Relaxed structures: K2NbRuO6

In K2NbRuO6, one O atom in 24 was replaced by N or S. All runs used one cell of 40 atoms, in which the atoms and the lattice relaxed.

K2NbRuO6 (Fm-3m), relaxed in r2SCAN+SOC:
{"group": "Fm-3m", "cell": {"a": 7.862}, "sites": [["K", "8c", 0.25, 0.25, 0.25], ["Nb", "4b", 0, 0, 0.5], ["O", "24e", 0, 0, 0.2471], ["Ru", "4a", 0, 0, 0]]}

K2NbRuO6 (Fm-3m), relaxed in HSE06:
{"group": "Fm-3m", "cell": {"a": 7.825}, "sites": [["K", "8c", 0.25, 0.25, 0.25], ["Nb", "4b", 0, 0, 0.5], ["O", "24e", 0, 0, 0.2468], ["Ru", "4a", 0, 0, 0]]}

N substituting for O in K2NbRuO6 (Fm-3m), 1 in 24, relaxed in r2SCAN:
{"group": "P4mm", "cell": {"a": 7.861, "c": 7.922}, "sites": [["K", "4d", 0.2464, 0.2464, 0.7503], ["K", "4d", 0.2501, 0.2501, 0.2487], ["N", "1b", 0.5, 0.5, 0.7636], ["Nb", "1a", 0, 0, 0.4959], ["Nb", "1b", 0.5, 0.5, 0.4788], ["Nb", "2c", 0, 0.5, 0.0076], ["O", "1a", 0, 0, 0.2506], ["O", "1a", 0, 0, 0.7506], ["O", "1b", 0.5, 0.5, 0.2451], ["O", "2c", 0, 0.5, 0.253], ["O", "2c", 0, 0.5, 0.7483], ["O", "4e", 0, 0.245, 0.0001], ["O", "4e", 0, 0.2544, 0.5015], ["O", "4f", 0.2489, 0.5, 0.5029], ["O", "4f", 0.25, 0.5, 0.9996], ["Ru", "1a", 0, 0, 0.997], ["Ru", "1b", 0.5, 0.5, 0.9745], ["Ru", "2c", 0, 0.5, 0.5069]]}

N substituting for O in K2NbRuO6 (Fm-3m), 1 in 24, relaxed in PBEsol:
{"group": "P4mm", "cell": {"a": 7.834, "c": 7.869}, "sites": [["K", "4d", 0.2468, 0.2468, 0.7505], ["K", "4d", 0.2504, 0.2504, 0.2487], ["N", "1b", 0.5, 0.5, 0.7604], ["Nb", "1a", 0, 0, 0.4981], ["Nb", "1b", 0.5, 0.5, 0.4826], ["Nb", "2c", 0, 0.5, 0.0056], ["O", "1a", 0, 0, 0.2488], ["O", "1a", 0, 0, 0.7528], ["O", "1b", 0.5, 0.5, 0.2438], ["O", "2c", 0, 0.5, 0.2543], ["O", "2c", 0, 0.5, 0.7484], ["O", "4e", 0, 0.2454, 0.001], ["O", "4e", 0, 0.2539, 0.5018], ["O", "4f", 0.2477, 0.5, 0.5017], ["O", "4f", 0.251, 0.5, 0.9988], ["Ru", "1a", 0, 0, 0.9993], ["Ru", "1b", 0.5, 0.5, 0.9772], ["Ru", "2c", 0, 0.5, 0.5053]]}

N substituting for O in K2NbRuO6 (Fm-3m), 1 in 24, relaxed in r2SCAN+SOC:
{"group": "P4mm", "cell": {"a": 7.862, "c": 7.919}, "sites": [["K", "4d", 0.2464, 0.2464, 0.7504], ["K", "4d", 0.2502, 0.2502, 0.2486], ["N", "1b", 0.5, 0.5, 0.7635], ["Nb", "1a", 0, 0, 0.4965], ["Nb", "1b", 0.5, 0.5, 0.4789], ["Nb", "2c", 0, 0.5, 0.007], ["O", "1a", 0, 0, 0.2502], ["O", "1a", 0, 0, 0.7513], ["O", "1b", 0.5, 0.5, 0.245], ["O", "2c", 0, 0.5, 0.2531], ["O", "2c", 0, 0.5, 0.7484], ["O", "4e", 0, 0.2451, 0.0005], ["O", "4e", 0, 0.2542, 0.5015], ["O", "4f", 0.2488, 0.5, 0.5026], ["O", "4f", 0.2501, 0.5, 0.9995], ["Ru", "1a", 0, 0, 0.9979], ["Ru", "1b", 0.5, 0.5, 0.9746], ["Ru", "2c", 0, 0.5, 0.5063]]}

N substituting for O in K2NbRuO6 (Fm-3m), 1 in 24, relaxed in HSE06 (doubtful: the cells may differ in a second way, such as a distortion that only some of them made, so their differences needn't come from the stated change):
{"group": "P4mm", "cell": {"a": 7.818, "c": 7.979}, "sites": [["K", "4d", 0.246, 0.246, 0.7532], ["K", "4d", 0.2506, 0.2506, 0.2459], ["N", "1b", 0.5, 0.5, 0.7719], ["Nb", "1a", 0, 0, 0.4937], ["Nb", "1b", 0.5, 0.5, 0.4754], ["Nb", "2c", 0, 0.5, 0.0122], ["O", "1a", 0, 0, 0.2562], ["O", "1a", 0, 0, 0.7377], ["O", "1b", 0.5, 0.5, 0.248], ["O", "2c", 0, 0.5, 0.2505], ["O", "2c", 0, 0.5, 0.7445], ["O", "4e", 0, 0.2454, 0.9972], ["O", "4e", 0, 0.2611, 0.4973], ["O", "4f", 0.2487, 0.5, 0.0021], ["O", "4f", 0.2514, 0.5, 0.5085], ["Ru", "1a", 0, 0, 0.9946], ["Ru", "1b", 0.5, 0.5, 0.9734], ["Ru", "2c", 0, 0.5, 0.5091]]}

S substituting for O in K2NbRuO6 (Fm-3m), 1 in 24, relaxed in r2SCAN:
{"group": "P4mm", "cell": {"a": 7.847, "c": 8.24}, "sites": [["K", "4d", 0.2543, 0.2543, 0.2504], ["K", "4d", 0.2616, 0.2616, 0.7519], ["Nb", "1a", 0, 0, 0.4687], ["Nb", "1b", 0.5, 0.5, 0.4852], ["Nb", "2c", 0, 0.5, 0.0221], ["O", "1a", 0, 0, 0.2465], ["O", "1b", 0.5, 0.5, 0.2529], ["O", "1b", 0.5, 0.5, 0.7615], ["O", "2c", 0, 0.5, 0.2504], ["O", "2c", 0, 0.5, 0.7368], ["O", "4e", 0, 0.2499, 0.0107], ["O", "4e", 0, 0.2562, 0.4902], ["O", "4f", 0.2491, 0.5, 0.5024], ["O", "4f", 0.2523, 0.5, 0.0007], ["Ru", "1a", 0, 0, 0.0058], ["Ru", "1b", 0.5, 0.5, 0.9924], ["Ru", "2c", 0, 0.5, 0.5104], ["S", "1a", 0, 0, 0.7503]]}

S substituting for O in K2NbRuO6 (Fm-3m), 1 in 24, relaxed in PBEsol:
{"group": "P4mm", "cell": {"a": 7.825, "c": 8.126}, "sites": [["K", "4d", 0.2548, 0.2548, 0.2501], ["K", "4d", 0.261, 0.261, 0.7518], ["Nb", "1a", 0, 0, 0.4704], ["Nb", "1b", 0.5, 0.5, 0.4924], ["Nb", "2c", 0, 0.5, 0.0152], ["O", "1a", 0, 0, 0.245], ["O", "1b", 0.5, 0.5, 0.2497], ["O", "1b", 0.5, 0.5, 0.7564], ["O", "2c", 0, 0.5, 0.2525], ["O", "2c", 0, 0.5, 0.7421], ["O", "4e", 0, 0.2496, 0.0111], ["O", "4e", 0, 0.2558, 0.4911], ["O", "4f", 0.2481, 0.5, 0.5018], ["O", "4f", 0.2532, 0.5, 0.0008], ["Ru", "1a", 0, 0, 0.0072], ["Ru", "1b", 0.5, 0.5, 0.9964], ["Ru", "2c", 0, 0.5, 0.5068], ["S", "1a", 0, 0, 0.7505]]}

S substituting for O in K2NbRuO6 (Fm-3m), 1 in 24, relaxed in r2SCAN+SOC:
{"group": "P4mm", "cell": {"a": 7.846, "c": 8.239}, "sites": [["K", "4d", 0.2541, 0.2541, 0.2503], ["K", "4d", 0.2615, 0.2615, 0.7519], ["Nb", "1a", 0, 0, 0.4688], ["Nb", "1b", 0.5, 0.5, 0.4849], ["Nb", "2c", 0, 0.5, 0.0217], ["O", "1a", 0, 0, 0.2465], ["O", "1b", 0.5, 0.5, 0.2529], ["O", "1b", 0.5, 0.5, 0.7614], ["O", "2c", 0, 0.5, 0.2504], ["O", "2c", 0, 0.5, 0.7371], ["O", "4e", 0, 0.25, 0.011], ["O", "4e", 0, 0.2558, 0.4905], ["O", "4f", 0.2489, 0.5, 0.5021], ["O", "4f", 0.2524, 0.5, 0.0007], ["Ru", "1a", 0, 0, 0.006], ["Ru", "1b", 0.5, 0.5, 0.9923], ["Ru", "2c", 0, 0.5, 0.5101], ["S", "1a", 0, 0, 0.7506]]}

S substituting for O in K2NbRuO6 (Fm-3m), 1 in 24, relaxed in HSE06 (doubtful: the cells may differ in a second way, such as a distortion that only some of them made, so their differences needn't come from the stated change):
{"group": "P4mm", "cell": {"a": 7.789, "c": 8.488}, "sites": [["K", "4d", 0.2507, 0.2507, 0.2487], ["K", "4d", 0.2618, 0.2618, 0.7536], ["Nb", "1a", 0, 0, 0.4696], ["Nb", "1b", 0.5, 0.5, 0.4662], ["Nb", "2c", 0, 0.5, 0.0312], ["O", "1a", 0, 0, 0.255], ["O", "1b", 0.5, 0.5, 0.245], ["O", "1b", 0.5, 0.5, 0.7944], ["O", "2c", 0, 0.5, 0.2456], ["O", "2c", 0, 0.5, 0.7245], ["O", "4e", 0, 0.2493, 0.0083], ["O", "4e", 0, 0.2624, 0.4828], ["O", "4f", 0.2511, 0.5, 0.0093], ["O", "4f", 0.2548, 0.5, 0.5039], ["Ru", "1a", 0, 0, 0.0071], ["Ru", "1b", 0.5, 0.5, 0.9969], ["Ru", "2c", 0, 0.5, 0.5095], ["S", "1a", 0, 0, 0.7458]]}
